Crystal record: K2ZrTiO6 (Cm)

This crystal was built from KHfO3 (C2/m) by replacing Hf by Zr, then making a 1 + 1 superlattice of Zr and Ti (100) planes (on the ordered crystal's own axes).

Method
Structure relaxed by HSE06 in our DFT code. Also run on that structure: LDA+U (VASP; U = 3 eV on Ti d). Relaxed separately: r2SCAN (our DFT code).

Computing times, on virtual CPUs of a shared AMD EPYC server
Method | k-points | One run
HSE06 (our DFT code) | 6×6×6 | 71 s on 4 CPUs
HSE06 (VASP) | 4×4×4 | not given
r2SCAN (our DFT code) | 6×6×6 | 80 s on 1 CPU
LDA+U (VASP) | 6×6×6 | not given
LAK (VASP) | 6×6×6 | not given
rMS-RPBEl (VASP) | 6×6×6 | not given
B3PW91 (VASP) | 4×4×4 | not given
One run is the wall time to compute the 10-atom cell from scratch, at fixed geometry with those k-points, plus any analysis of its bands, orbitals and charges, which differs between methods. Semilocal runs correct the energies, forces and stresses of HSE06 (VASP) for a coarse k-mesh, and a single run's time leaves them out.

Structure
The crystal is monoclinic (Cm). Its primitive cell in JSON:
{"lattice_angstrom": [[0.0, 4.0854, 0.0], [2.653, -2.0427, 4.6129], [4.3987, 2.0427, -4.6974]], "species": ["O", "O", "O", "O", "O", "O", "K", "K", "Ti", "Zr"], "fractional": [[0.1752, 0.397, 0.0465], [0.853, 0.6467, 0.9407], [0.3959, 0.9801, 0.1884], [0.594, 0.9943, 0.8063], [0.4254, 0.4575, 0.6067], [0.5563, 0.5138, 0.4012], [0.1212, 0.8002, 0.5579], [0.8613, 0.1707, 0.4481], [0.3908, 0.7205, 0.9388], [0.6269, 0.3191, 0.0653]]}

Stability
At 0 K, PBEsol in our DFT code finds it unstable, with imaginary vibration at the zone centre (down to 137i cm⁻¹).

Properties
Property | Method and value
Band gap (eV) | HSE06 gives 3.85, r2SCAN gives 2.61, LDA+U gives 2.47
Formation energy (eV/atom) | HSE06 gives −2.466, r2SCAN gives −2.619
Volume per atom (Å³) | HSE06 gives 13.38, r2SCAN gives 13.38
Harmonic-mean electron mass (m_e) | HSE06 gives 1.490, r2SCAN gives 1.674

In HSE06 the gap is indirect; the valence edge is mainly O p; the conduction edge is mainly Ti d.